ZrMoN2 (P-3m1)

The starting structure is that of MoN (P6_3/mmc), with half of the Mo replaced by Zr in one ordered arrangement.

We optimised the atoms and lattice with plane-wave PBEsol in our DFT code, keeping the symmetry. For comparison we relaxed it with the machine-learned potential SevenNet-l3i5, r2SCAN (our DFT code) and PBE (VASP).

Computing times, on virtual CPUs of a shared Intel Xeon (Granite Rapids) server
Method | k-points | One run
PBEsol (our DFT code) | 14×14×6 | 13 s on 1 CPU
PBE (VASP) | 14×14×6 | not given
r2SCAN (our DFT code) | 14×14×6 | 27 s on 1 CPU
HSE06 (our DFT code) | 8×8×3 | 1.9 min on 1 CPU
SevenNet-l3i5 | n/a | under 1 s on 1 CPU
One run is the wall time to compute the 4-atom cell from scratch, at fixed geometry with those k-points, plus any analysis of its bands, orbitals and charges, which differs between methods.

A machine-learned potential finds that this structure, once disturbed, distorts and gains at least 20 meV per atom. The density of states is a broadened average over interpolated bands, and can be 20% or more from the value at the Fermi level itself. The orbitals' densities at the program's own Fermi level add up to more than the PBEsol density of states. Two such values in three are over 10% too low, and some by half.

The crystal is trigonal (P-3m1). Its primitive cell in POSCAR format:
ZrMoN2
1.0
2.9355 0 0
-1.4678 2.5422 0
0 0 5.8079
N Zr Mo
2 1 1
Direct
0.6667 0.3333 0.2359
0.3333 0.6667 0.7641
0 0 0.5
0 0 0

Property | Method and value
Formation energy (eV/atom) | PBEsol gives −1.009, SevenNet-l3i5 gives −0.812, r2SCAN gives −0.942, PBE gives −0.843
Volume per atom (Å³) | PBEsol gives 10.84, SevenNet-l3i5 gives 11.41, r2SCAN gives 11.08, PBE gives 11.16
Bulk modulus (GPa) | PBEsol gives 304, SevenNet-l3i5 gives 334
Density of states at E_F (states/eV per atom) | PBEsol gives 0.32, r2SCAN gives 0.31, PBE gives 0.34
Shear modulus (GPa) | PBEsol gives 193, SevenNet-l3i5 gives 87
Debye temperature from elasticity (K) | PBEsol gives 721, SevenNet-l3i5 gives 499
Highest phonon at Γ (cm⁻¹) | PBEsol gives 572, SevenNet-l3i5 gives 408

It has no band gap in PBEsol, and the states at the Fermi level are mainly Mo d and Zr d.

At 0 K, PBEsol finds no imaginary vibration at the zone centre, though SevenNet-l3i5 finds it unstable, with imaginary vibration in a supercell of 16 atoms (down to 131i cm⁻¹).